Relaxed structures: Ga3AsP2

In Ga3AsP2, a fraction x of the Ga atoms was replaced by In. Every composition used one cell of 12 atoms with 6 of these sites, and the atoms and the lattice relaxed.

Ga3AsP2 (Cc), relaxed in r2SCAN+rVV10:
{"group": "Cc", "cell": {"a": 6.741, "b": 11.677, "c": 6.74, "beta": 109.45}, "sites": [["As", "4a", 0.2916, 0.0843, 0.1246], ["Ga", "4a", 0.4084, 0.417, 0.4965], ["Ga", "4a", 0.4195, 0.2546, 0.9974], ["Ga", "4a", 0.4221, 0.0882, 0.5062], ["P", "4a", 0.2915, 0.2518, 0.6253], ["P", "4a", 0.2918, 0.417, 0.125]]}

InGa2AsP2 (Cc), relaxed in PBEsol:
{"group": "Cc", "cell": {"a": 6.922, "b": 12.01, "c": 6.889, "beta": 109.25}, "sites": [["As", "4a", 0.2805, 0.0936, 0.1095], ["Ga", "4a", 0.4089, 0.4176, 0.4973], ["Ga", "4a", 0.4198, 0.2585, 0.9979], ["In", "4a", 0.4225, 0.0907, 0.5068], ["P", "4a", 0.2839, 0.2621, 0.631], ["P", "4a", 0.3094, 0.4186, 0.1326]]}

InGa2AsP2 (Cc), relaxed in r2SCAN+rVV10:
{"group": "Cc", "cell": {"a": 6.919, "b": 12.007, "c": 6.884, "beta": 109.23}, "sites": [["As", "4a", 0.2804, 0.0939, 0.1095], ["Ga", "4a", 0.4094, 0.4175, 0.4974], ["Ga", "4a", 0.4195, 0.2585, 0.9979], ["In", "4a", 0.4223, 0.0904, 0.5068], ["P", "4a", 0.2837, 0.2622, 0.6309], ["P", "4a", 0.3098, 0.4187, 0.1325]]}

In2GaAsP2 (Cc), relaxed in r2SCAN:
{"group": "Cc", "cell": {"a": 7.131, "b": 12.358, "c": 7.093, "beta": 109.16}, "sites": [["As", "4a", 0.274, 0.0852, 0.1153], ["Ga", "4a", 0.4094, 0.4205, 0.4986], ["In", "4a", 0.42, 0.2581, 0.9981], ["In", "4a", 0.4223, 0.0885, 0.5051], ["P", "4a", 0.2972, 0.2624, 0.6176], ["P", "4a", 0.3021, 0.4261, 0.1403]]}

In2GaAsP2 (Cc), relaxed in r2SCAN+rVV10:
{"group": "Cc", "cell": {"a": 7.105, "b": 12.315, "c": 7.066, "beta": 109.15}, "sites": [["As", "4a", 0.2739, 0.0852, 0.1151], ["Ga", "4a", 0.4093, 0.4206, 0.4985], ["In", "4a", 0.4199, 0.2582, 0.9982], ["In", "4a", 0.4224, 0.0885, 0.5051], ["P", "4a", 0.2972, 0.2625, 0.6176], ["P", "4a", 0.3022, 0.4262, 0.1405]]}

In5GaAs2P4 (P1), relaxed in r2SCAN:
12
Lattice="2.9457 5.8857 2.945 5.8986 -2.9462 -2.9454 -2.9531 5.8944 -2.955" pbc="T T T"
P 1.558 4.357 -4.51
In 2.95 5.913 -3.018
In 2.935 0.005 -2.876
As -1.544 4.486 -1.561
As 4.391 4.394 -1.465
P 1.491 7.349 -1.511
P 1.379 1.414 -1.377
P 7.444 1.56 -1.395
Ga 8.812 2.978 -0.029
In 0.065 5.886 -0.011
In 2.987 8.805 -0.047
In 2.88 2.911 0.07

In5GaAs2P4 (P1), relaxed in PBEsol:
12
Lattice="2.9338 5.8615 2.9329 5.8744 -2.9339 -2.9334 -2.9408 5.8699 -2.9426" pbc="T T T"
P 1.55 4.34 -4.489
In 2.936 5.889 -3.008
In 2.922 0.006 -2.86
As -1.537 4.466 -1.553
As 4.373 4.375 -1.458
P 1.487 7.32 -1.505
P 1.374 1.411 -1.373
P 7.413 1.552 -1.39
Ga 8.775 2.966 -0.03
In 0.068 5.86 -0.012
In 2.978 8.769 -0.047
In 2.867 2.897 0.071

In5GaAs2P4 (P1), relaxed in r2SCAN+rVV10:
12
Lattice="2.9348 5.8635 2.934 5.8768 -2.9351 -2.9346 -2.9421 5.8721 -2.9439" pbc="T T T"
P 1.553 4.341 -4.494
In 2.939 5.891 -3.008
In 2.924 0.006 -2.865
As -1.539 4.469 -1.556
As 4.374 4.377 -1.459
P 1.486 7.321 -1.506
P 1.373 1.41 -1.372
P 7.417 1.555 -1.389
Ga 8.78 2.966 -0.029
In 0.064 5.862 -0.011
In 2.977 8.773 -0.047
In 2.869 2.9 0.07

In3AsP2 (Cc), relaxed in r2SCAN+rVV10:
{"group": "Cc", "cell": {"a": 7.287, "b": 12.623, "c": 7.285, "beta": 109.45}, "sites": [["As", "4a", 0.2916, 0.0842, 0.1244], ["In", "4a", 0.4095, 0.417, 0.4969], ["In", "4a", 0.4192, 0.2541, 0.9977], ["In", "4a", 0.4213, 0.0876, 0.5055], ["P", "4a", 0.2913, 0.2517, 0.6254], ["P", "4a", 0.292, 0.417, 0.1251]]}
